Cubic Ti6Nb2CN from first principles

Ti6Nb2CN was built from Ti3NbN (Pm-3m) by replacing 50% of the N by C in an ordered pattern.

Structure relaxed by r2SCAN in our DFT code. Relaxed separately: the hybrid HSE06 (our DFT code) and PBEsol (our DFT code).

Computing times, on virtual CPUs of a shared Intel Xeon server
Method | k-points | One run
r2SCAN (our DFT code) | 8×8×8 | 92 s on 1 CPU
PBEsol (our DFT code) | 8×8×8 | 45 s on 1 CPU
r2SCAN+SOC (our DFT code) | 8×8×8 | 2.2 min on 1 CPU
HSE06 (our DFT code) | 8×8×8 | 89 s on 12 CPUs
RPA@r2SCAN (VASP) | n/a | not given
One run is the wall time to compute the 10-atom cell from scratch, at fixed geometry with those k-points, plus any analysis of its bands, orbitals and charges, which differs between methods. The RPA's time for a cell covers about twenty starts of its program, on the primitive cell and several k-meshes, which count as one run.

The formation energy's elemental references include diamond-cubic C. HSE06 tends to make a metal's bands too wide and its moments too large, so a GGA is often nearer to measurement. The density of states is a broadened average over interpolated bands, and can be 20% or more from the value at the Fermi level itself.

{"space_group": "Fm-3m (No. 225)", "abc_angstrom": [8.387, 8.387, 8.387], "angles": [90, 90, 90], "sites": [["C", "4a", 0, 0, 0], ["N", "4b", 0, 0, 0.5], ["Ti", "24e", 0, 0, 0.252], ["Nb", "8c", 0.25, 0.25, 0.25]]}

Formation energy (eV/atom): r2SCAN gives −0.587, HSE06 gives −0.580, PBEsol gives −0.554
Volume per atom (Å³): r2SCAN gives 14.75, HSE06 gives 14.58, PBEsol gives 14.36
Bulk modulus (GPa): HSE06 gives 183, PBEsol gives 180
Density of states within 0.4 eV of E_F (states/eV per atom): r2SCAN gives 0.75, HSE06 gives 0.56, PBEsol gives 0.79
Shear modulus (GPa): HSE06 gives 92, PBEsol gives 85
Debye temperature from elasticity (K): HSE06 gives 547, PBEsol gives 524

It has no band gap in r2SCAN, and the states at the Fermi level are mainly Ti d and Nb d. It has none in HSE06 either. The machine-learned potential PET-OMat-S disagrees on the shear modulus, giving 57 GPa.

At 0 K, r2SCAN finds no imaginary vibration at the zone centre, though the machine-learned potential PET-OMat-S finds it unstable, with imaginary vibration in a supercell of 80 atoms (down to 64i cm⁻¹). Its r2SCAN energy of mixing from Ti3NbN and Ti3NbC in the Pm-3m structure is −9 meV/atom. The RPA's numerical error is about 5 meV per atom in a crystal with a clear gap and 15 in one without, or at times three times that, so it doesn't resolve smaller differences. In RPA@r2SCAN (VASP), at the r2SCAN geometry, this crystal's formation energy from the elements is −0.499 eV/atom, and its energy of mixing from Ti3NbN and Ti3NbC in the Pm-3m structure is −4.7 meV/atom.